Relaxed structures: Ga6PAs4Sb

In Ga6PAs4Sb, one As atom in 8 (site 3 of 4) was replaced by Si or Te. All runs used one cell of 24 atoms, in which the atoms and the lattice relaxed.

Ga6PAs4Sb (Pmm2), relaxed in MS0 (VASP):
{"group": "Pmm2", "cell": {"a": 4.05, "b": 4.054, "c": 17.114}, "sites": [["As", "1b", 0, 0.5, 0.4107], ["As", "1c", 0.5, 0, 0.246], ["As", "1c", 0.5, 0, 0.5756], ["As", "1c", 0.5, 0, 0.9283], ["Ga", "1a", 0, 0, 0.0106], ["Ga", "1a", 0, 0, 0.3284], ["Ga", "1a", 0, 0, 0.6579], ["Ga", "1d", 0.5, 0.5, 0.1637], ["Ga", "1d", 0.5, 0.5, 0.4933], ["Ga", "1d", 0.5, 0.5, 0.8464], ["P", "1b", 0, 0.5, 0.0871], ["Sb", "1b", 0, 0.5, 0.7521]]}

Si substituting for As (site 3 of 4) in Ga6PAs4Sb (Pmm2), 1 in 8, relaxed in r2SCAN (our DFT code):
24
Lattice="-3.9915 4.0379 0 -3.9915 -4.0379 0 3.9915 0 17.2873" pbc="T T T"
As -3.991 -2.019 1.216
As -3.991 2.019 1.224
Ga -1.997 -2.019 2.628
Ga -1.994 2.019 2.628
Sb -5.987 0 4.268
Sb -1.996 0 4.268
Ga -3.991 0.003 5.959
Ga 0 -0.003 5.959
As -3.991 -2.019 7.342
As -3.991 2.019 7.35
Ga -2 -2.019 8.808
Ga -1.991 2.019 8.808
As -1.996 0 10.19
As 1.996 0 10.19
Ga -3.991 -0.047 11.667
Ga 0 0.047 11.667
As 0 -2.019 13.009
Si 0 2.019 13.009
Ga -2.041 -2.019 14.428
Ga -1.95 2.019 14.428
P -1.996 0 15.769
P 1.996 0 15.769
Ga -3.991 -0.003 17.075
Ga 0 0.003 17.075

Si substituting for As (site 3 of 4) in Ga6PAs4Sb (Pmm2), 1 in 8, relaxed in PBEsol (our DFT code):
24
Lattice="-3.9787 4.0313 0 -3.9787 -4.0313 0 3.9787 0 17.2457" pbc="T T T"
As -3.979 -2.016 1.205
As -3.979 2.016 1.215
Ga -1.992 -2.016 2.619
Ga -1.987 2.016 2.619
Sb -5.968 0 4.253
Sb -1.989 0 4.253
Ga -3.979 0.004 5.945
Ga 0 -0.004 5.945
As -3.979 -2.016 7.324
As -3.979 2.016 7.335
Ga -1.995 -2.016 8.791
Ga -1.984 2.016 8.791
As -1.989 0 10.172
As 1.989 0 10.172
Ga -3.979 -0.046 11.645
Ga 0 0.046 11.645
As 0 -2.016 12.981
Si 0 2.016 12.982
Ga -2.034 -2.016 14.397
Ga -1.945 2.016 14.397
P -1.989 0 15.726
P 1.989 0 15.726
Ga -3.979 -0.004 17.029
Ga 0 0.004 17.029

Si substituting for As (site 3 of 4) in Ga6PAs4Sb (Pmm2), 1 in 8, relaxed in MS0 (VASP):
24
Lattice="-3.9948 4.0336 0 -3.9948 -4.0336 0 3.9948 0 17.3482" pbc="T T T"
As -3.995 -2.017 1.196
As -3.995 2.017 1.265
Ga -2.036 -2.017 2.63
Ga -1.959 2.017 2.63
Sb -5.992 0 4.274
Sb -1.997 0 4.274
Ga -3.995 0.032 5.966
Ga 0 -0.032 5.966
As -3.995 -2.017 7.335
As -3.995 2.017 7.39
Ga -2.02 -2.017 8.835
Ga -1.975 2.017 8.835
As -1.997 0 10.23
As 1.997 0 10.23
Ga -3.995 -0.044 11.722
Ga 0 0.044 11.722
As 0 -2.017 13.061
Si 0 2.017 13.065
Ga -2.035 -2.017 14.47
Ga -1.96 2.017 14.47
P -1.997 0 15.832
P 1.997 0 15.832
Ga -3.995 -0.031 17.148
Ga 0 0.031 17.148

Te substituting for As (site 3 of 4) in Ga6PAs4Sb (Pmm2), 1 in 8, relaxed in r2SCAN (our DFT code):
24
Lattice="-4.086 4.1269 0 -4.086 -4.1269 0 4.086 0 17.1062" pbc="T T T"
As -4.086 -2.063 1.219
As -4.086 2.063 1.253
Ga -2.055 -2.063 2.634
Ga -2.031 2.063 2.634
Sb -6.129 0 4.227
Sb -2.043 0 4.227
Ga -4.086 0.012 5.837
Ga 0 -0.012 5.837
As -4.086 -2.063 7.206
As -4.086 2.063 7.243
Ga -2.064 -2.063 8.611
Ga -2.022 2.063 8.611
As -2.043 0 10.011
As 2.043 0 10.011
Ga 0 -0.15 11.373
Ga -4.086 0.15 11.373
As 0 -2.063 12.914
Te 0 2.063 12.904
Ga -1.895 -2.063 14.487
Ga -2.191 2.063 14.487
P -2.043 0 15.667
P 2.043 0 15.667
Ga -4.086 -0.019 16.973
Ga 0 0.019 16.973

Te substituting for As (site 3 of 4) in Ga6PAs4Sb (Pmm2), 1 in 8, relaxed in PBEsol (our DFT code):
24
Lattice="-4.0782 4.1165 0 -4.0782 -4.1165 0 4.0782 0 17.0541" pbc="T T T"
As -4.078 -2.058 1.213
As -4.078 2.058 1.249
Ga -2.052 -2.058 2.624
Ga -2.026 2.058 2.624
Sb -6.117 0 4.213
Sb -2.039 0 4.213
Ga -4.078 0.013 5.819
Ga 0 -0.013 5.819
As -4.078 -2.058 7.179
As -4.078 2.058 7.221
Ga -2.061 -2.058 8.586
Ga -2.018 2.058 8.586
As -2.039 0 9.98
As 2.039 0 9.98
Ga 0 -0.149 11.34
Ga -4.078 0.149 11.34
As 0 -2.058 12.879
Te 0 2.058 12.868
Ga -1.893 -2.058 14.441
Ga -2.185 2.058 14.441
P -2.039 0 15.623
P 2.039 0 15.623
Ga -4.078 -0.018 16.923
Ga 0 0.018 16.923

Te substituting for As (site 3 of 4) in Ga6PAs4Sb (Pmm2), 1 in 8, relaxed in MS0 (VASP):
24
Lattice="-4.0955 4.1379 0 -4.0955 -4.1379 0 4.0955 0 17.0313" pbc="T T T"
As -4.096 -2.069 1.22
As -4.096 2.069 1.247
Ga -2.054 -2.069 2.623
Ga -2.042 2.069 2.623
Sb -6.143 0 4.211
Sb -2.048 0 4.211
Ga -4.096 0.003 5.814
Ga 0 -0.003 5.814
As -4.096 -2.069 7.175
As -4.096 2.069 7.206
Ga -2.069 -2.069 8.569
Ga -2.027 2.069 8.569
As -2.048 0 9.967
As 2.048 0 9.967
Ga 0 -0.156 11.325
Ga -4.096 0.156 11.325
Te 0 2.069 12.839
As 0 -2.069 12.867
Ga -1.918 -2.069 14.415
Ga -2.177 2.069 14.415
P -2.048 0 15.599
P 2.048 0 15.599
Ga -4.096 -0.016 16.903
Ga 0 0.016 16.903
